Relaxed structures: Bi2MnFeO6

Hydrostatic pressure was applied to Bi2MnFeO6. The atoms and the lattice relaxed at each pressure.

Bi2MnFeO6 (P4/mmm), at 4 GPa, spin-polarized, relaxed in PBE (VASP):
{"group": "P4/mmm", "cell": {"a": 3.832, "c": 7.75}, "sites": [["Bi", "2g", 0, 0, 0.2537], ["Fe", "1d", 0.5, 0.5, 0.5], ["Mn", "1c", 0.5, 0.5, 0], ["O", "2e", 0, 0.5, 0.5], ["O", "2f", 0, 0.5, 0], ["O", "2h", 0.5, 0.5, 0.2474]]}

Bi2MnFeO6 (P4/mmm), at 8 GPa, spin-polarized, relaxed in PBE (VASP):
{"group": "P4/mmm", "cell": {"a": 3.804, "c": 7.695}, "sites": [["Bi", "2g", 0, 0, 0.2541], ["Fe", "1d", 0.5, 0.5, 0.5], ["Mn", "1c", 0.5, 0.5, 0], ["O", "2e", 0, 0.5, 0.5], ["O", "2f", 0, 0.5, 0], ["O", "2h", 0.5, 0.5, 0.2475]]}

Bi2MnFeO6 (P4/mmm), at 16 GPa, spin-polarized, relaxed in PBE (VASP):
{"group": "P4/mmm", "cell": {"a": 3.758, "c": 7.573}, "sites": [["Bi", "2g", 0, 0, 0.2542], ["Fe", "1d", 0.5, 0.5, 0.5], ["Mn", "1c", 0.5, 0.5, 0], ["O", "2e", 0, 0.5, 0.5], ["O", "2f", 0, 0.5, 0], ["O", "2h", 0.5, 0.5, 0.2481]]}
